Relaxed structures: NaIn2Br3

The Na and In atoms of NaIn2Br3 were arranged in different patterns on the sites that they share. All patterns used one cell of 12 atoms with 6 of these sites, and the atoms and the lattice relaxed.

NaIn2Br3 (C2/c), C2 order with 56% unlike pairs, relaxed in PBEsol (doubtful: it relaxed to a cell whose proportions differ from the given one's by over 8%):
{"group": "C2/c", "cell": {"a": 7.983, "b": 13.113, "c": 7.635, "beta": 108.55}, "sites": [["Br", "4c", 0.25, 0.25, 0], ["Br", "8f", 0.2144, 0.0761, 0.4861], ["In", "4e", 0, 0.2539, 0.25], ["In", "4e", 0, 0.4234, 0.75], ["Na", "4e", 0, 0.088, 0.75]]}

NaIn2Br3 (C2/c), C2 order with 56% unlike pairs, relaxed in r2SCAN:
{"group": "C2/c", "cell": {"a": 8.217, "b": 13.048, "c": 7.702, "beta": 107.73}, "sites": [["Br", "4c", 0.25, 0.25, 0], ["Br", "8f", 0.2054, 0.0762, 0.4795], ["In", "4e", 0, 0.2551, 0.25], ["In", "4e", 0, 0.4267, 0.75], ["Na", "4e", 0, 0.0883, 0.75]]}

NaIn2Br3 (C2/m), C2 order with 50% unlike pairs, relaxed in PBEsol (doubtful: it relaxed to a cell whose proportions differ from the given one's by over 8%):
{"group": "C2/m", "cell": {"a": 7.74, "b": 13.171, "c": 7.825, "beta": 108.6}, "sites": [["Br", "4i", 0.2153, 0.5, 0.2163], ["Br", "8j", 0.2447, 0.3217, 0.7633], ["In", "2a", 0, 0, 0], ["In", "2d", 0, 0.5, 0.5], ["In", "4h", 0, 0.159, 0.5], ["Na", "4g", 0, 0.3314, 0]]}

NaIn2Br3 (C2/m), C2 order with 50% unlike pairs, relaxed in r2SCAN:
{"group": "C2/m", "cell": {"a": 7.841, "b": 13.316, "c": 7.948, "beta": 108.24}, "sites": [["Br", "4i", 0.2095, 0.5, 0.211], ["Br", "8j", 0.2428, 0.3188, 0.7646], ["In", "2a", 0, 0, 0], ["In", "2d", 0, 0.5, 0.5], ["In", "4h", 0, 0.1582, 0.5], ["Na", "4g", 0, 0.3317, 0]]}
